Relaxed structures: Ga3Al3TeSe2S3

Biaxial strain was applied to Ga3Al3TeSe2S3 in the (0001) plane. Positive strain is tensile. The atoms and the rest of the lattice relaxed, so that the only stress is the imposed one.

Ga3Al3TeSe2S3 (P31m), relaxed in LDA (VASP):
{"group": "P31m", "cell": {"a": 6.389, "c": 7.916}, "sites": [["Al", "3c", 0, 0.666, 0.2872], ["Ga", "3c", 0, 0.6572, 0.9772], ["S", "3c", 0, 0.3329, 0.41], ["Se", "2b", "1/3", "2/3", 0.8254], ["Te", "1a", 0, 0, 0.8003]]}

Ga3Al3TeSe2S3 (P31m), -2% biaxial strain in the (0001) plane, relaxed in r2SCAN+D3(BJ) (our DFT code):
{"group": "P31m", "cell": {"a": 6.32, "c": 8.195}, "sites": [["Al", "3c", 0, 0.6666, 0.283], ["Ga", "3c", 0, 0.6594, 0.9815], ["S", "3c", 0, 0.3334, 0.4035], ["Se", "2b", "1/3", "2/3", 0.8327], ["Te", "1a", 0, 0, 0.8047]]}

Ga3Al3TeSe2S3 (P31m), -2% biaxial strain in the (0001) plane, relaxed in rVV10 (our DFT code):
{"group": "P31m", "cell": {"a": 6.441, "c": 8.153}, "sites": [["Al", "3c", 0, 0.3333, 0.7134], ["Ga", "3c", 0, 0.3399, 0.0202], ["S", "3c", 0, 0.6664, 0.5923], ["Se", "2b", "1/3", "2/3", 0.173], ["Te", "1a", 0, 0, 0.2019]]}

Ga3Al3TeSe2S3 (P31m), -2% biaxial strain in the (0001) plane, relaxed in LDA (VASP):
{"group": "P31m", "cell": {"a": 6.261, "c": 8.063}, "sites": [["Al", "3c", 0, 0.3333, 0.2841], ["Ga", "3c", 0, 0.3404, 0.9796], ["S", "3c", 0, 0.6665, 0.4098], ["Se", "2b", "1/3", "2/3", 0.8276], ["Te", "1a", 0, 0, 0.7985]]}

Ga3Al3TeSe2S3 (P31m), -2% biaxial strain in the (0001) plane, relaxed in HSE06+D3(BJ) (our DFT code):
{"group": "P31m", "cell": {"a": 6.268, "c": 7.971}, "sites": [["Al", "3c", 0, 0.3337, 0.7127], ["Ga", "3c", 0, 0.342, 0.0223], ["S", "3c", 0, 0.6667, 0.588], ["Se", "2b", "1/3", "2/3", 0.1772], ["Te", "1a", 0, 0, 0.2024]]}

Ga3Al3TeSe2S3 (P31m), -1% biaxial strain in the (0001) plane, relaxed in r2SCAN+D3(BJ) (our DFT code):
{"group": "P31m", "cell": {"a": 6.384, "c": 8.139}, "sites": [["Al", "3c", 0, 0.6663, 0.2842], ["Ga", "3c", 0, 0.6585, 0.9806], ["S", "3c", 0, 0.3332, 0.403], ["Se", "2b", "1/3", "2/3", 0.8324], ["Te", "1a", 0, 0, 0.8059]]}

Ga3Al3TeSe2S3 (P31m), -1% biaxial strain in the (0001) plane, relaxed in rVV10 (our DFT code):
{"group": "P31m", "cell": {"a": 6.507, "c": 8.088}, "sites": [["Al", "3c", 0, 0.6664, 0.2879], ["Ga", "3c", 0, 0.6592, 0.9788], ["S", "3c", 0, 0.3334, 0.4075], ["Se", "2b", "1/3", "2/3", 0.8264], ["Te", "1a", 0, 0, 0.799]]}

Ga3Al3TeSe2S3 (P31m), -1% biaxial strain in the (0001) plane, relaxed in LDA (VASP):
{"group": "P31m", "cell": {"a": 6.325, "c": 7.992}, "sites": [["Al", "3c", 0, 0.3337, 0.7145], ["Ga", "3c", 0, 0.3416, 0.0216], ["S", "3c", 0, 0.6668, 0.5901], ["Se", "2b", "1/3", "2/3", 0.1734], ["Te", "1a", 0, 0, 0.2005]]}

Ga3Al3TeSe2S3 (P31m), -1% biaxial strain in the (0001) plane, relaxed in HSE06+D3(BJ) (our DFT code):
{"group": "P31m", "cell": {"a": 6.332, "c": 7.915}, "sites": [["Al", "3c", 0, 0.666, 0.2885], ["Ga", "3c", 0, 0.6572, 0.9769], ["S", "3c", 0, 0.3331, 0.4114], ["Se", "2b", "1/3", "2/3", 0.8226], ["Te", "1a", 0, 0, 0.7988]]}

Ga3Al3TeSe2S3 (P31m), +1% biaxial strain in the (0001) plane, relaxed in r2SCAN+D3(BJ) (our DFT code):
{"group": "P31m", "cell": {"a": 6.513, "c": 8.022}, "sites": [["Al", "3c", 0, 0.3341, 0.2867], ["Ga", "3c", 0, 0.3429, 0.9789], ["S", "3c", 0, 0.6671, 0.4019], ["Se", "2b", "1/3", "2/3", 0.832], ["Te", "1a", 0, 0, 0.8076]]}

Ga3Al3TeSe2S3 (P31m), +1% biaxial strain in the (0001) plane, relaxed in rVV10 (our DFT code):
{"group": "P31m", "cell": {"a": 6.638, "c": 7.954}, "sites": [["Al", "3c", 0, 0.666, 0.2908], ["Ga", "3c", 0, 0.6579, 0.9767], ["S", "3c", 0, 0.3331, 0.4071], ["Se", "2b", "1/3", "2/3", 0.8252], ["Te", "1a", 0, 0, 0.8]]}

Ga3Al3TeSe2S3 (P31m), +1% biaxial strain in the (0001) plane, relaxed in LDA (VASP):
{"group": "P31m", "cell": {"a": 6.453, "c": 7.836}, "sites": [["Al", "3c", 0, 0.6658, 0.2889], ["Ga", "3c", 0, 0.6565, 0.9759], ["S", "3c", 0, 0.3327, 0.4102], ["Se", "2b", "1/3", "2/3", 0.8244], ["Te", "1a", 0, 0, 0.8005]]}

Ga3Al3TeSe2S3 (P31m), +1% biaxial strain in the (0001) plane, relaxed in HSE06+D3(BJ) (our DFT code):
{"group": "P31m", "cell": {"a": 6.46, "c": 7.802}, "sites": [["Al", "3c", 0, 0.6656, 0.291], ["Ga", "3c", 0, 0.6559, 0.9751], ["S", "3c", 0, 0.3328, 0.4102], ["Se", "2b", "1/3", "2/3", 0.8223], ["Te", "1a", 0, 0, 0.8007]]}

Ga3Al3TeSe2S3 (P31m), +2% biaxial strain in the (0001) plane, relaxed in r2SCAN+D3(BJ) (our DFT code):
{"group": "P31m", "cell": {"a": 6.578, "c": 7.96}, "sites": [["Al", "3c", 0, 0.6658, 0.712], ["Ga", "3c", 0, 0.6567, 0.022], ["S", "3c", 0, 0.3327, 0.5986], ["Se", "2b", "1/3", "2/3", 0.1682], ["Te", "1a", 0, 0, 0.1919]]}

Ga3Al3TeSe2S3 (P31m), +2% biaxial strain in the (0001) plane, relaxed in rVV10 (our DFT code):
{"group": "P31m", "cell": {"a": 6.704, "c": 7.885}, "sites": [["Al", "3c", 0, 0.3341, 0.7076], ["Ga", "3c", 0, 0.3427, 0.0244], ["S", "3c", 0, 0.667, 0.5932], ["Se", "2b", "1/3", "2/3", 0.1753], ["Te", "1a", 0, 0, 0.1997]]}

Ga3Al3TeSe2S3 (P31m), +2% biaxial strain in the (0001) plane, relaxed in LDA (VASP):
{"group": "P31m", "cell": {"a": 6.516, "c": 7.76}, "sites": [["Al", "3c", 0, 0.6657, 0.2906], ["Ga", "3c", 0, 0.6561, 0.9747], ["S", "3c", 0, 0.3326, 0.4102], ["Se", "2b", "1/3", "2/3", 0.8237], ["Te", "1a", 0, 0, 0.8004]]}

Ga3Al3TeSe2S3 (P31m), +2% biaxial strain in the (0001) plane, relaxed in HSE06+D3(BJ) (our DFT code):
{"group": "P31m", "cell": {"a": 6.524, "c": 7.74}, "sites": [["Al", "3c", 0, 0.3345, 0.7076], ["Ga", "3c", 0, 0.3445, 0.0259], ["S", "3c", 0, 0.6673, 0.5904], ["Se", "2b", "1/3", "2/3", 0.1778], ["Te", "1a", 0, 0, 0.1988]]}

Ga3Al3TeSe2S3 (P31m), +2% biaxial strain in the (0001) plane, other dimensions held, relaxed in r2SCAN+D3(BJ) (our DFT code):
{"group": "P31m", "cell": {"a": 6.578, "c": 8.081}, "sites": [["Al", "3c", 0, 0.6659, 0.7142], ["Ga", "3c", 0, 0.6571, 0.0201], ["S", "3c", 0, 0.3328, 0.602], ["Se", "2b", "1/3", "2/3", 0.164], ["Te", "1a", 0, 0, 0.1887]]}

Ga3Al3TeSe2S3 (P31m), +2% biaxial strain in the (0001) plane, other dimensions held, relaxed in rVV10 (our DFT code):
{"group": "P31m", "cell": {"a": 6.704, "c": 8.022}, "sites": [["Al", "3c", 0, 0.3339, 0.7101], ["Ga", "3c", 0, 0.342, 0.0223], ["S", "3c", 0, 0.667, 0.597], ["Se", "2b", "1/3", "2/3", 0.1706], ["Te", "1a", 0, 0, 0.1964]]}

Ga3Al3TeSe2S3 (P31m), +2% biaxial strain in the (0001) plane, other dimensions held, relaxed in LDA (VASP):
{"group": "P31m", "cell": {"a": 6.516, "c": 7.915}, "sites": [["Al", "3c", 0, 0.6658, 0.2875], ["Ga", "3c", 0, 0.6567, 0.9773], ["S", "3c", 0, 0.3326, 0.4054], ["Se", "2b", "1/3", "2/3", 0.8294], ["Te", "1a", 0, 0, 0.8048]]}

Ga3Al3TeSe2S3 (P31m), +2% biaxial strain in the (0001) plane, other dimensions held, relaxed in HSE06+D3(BJ) (our DFT code):
{"group": "P31m", "cell": {"a": 6.524, "c": 7.861}, "sites": [["Al", "3c", 0, 0.3343, 0.7099], ["Ga", "3c", 0, 0.3439, 0.024], ["S", "3c", 0, 0.6673, 0.5937], ["Se", "2b", "1/3", "2/3", 0.1736], ["Te", "1a", 0, 0, 0.1959]]}
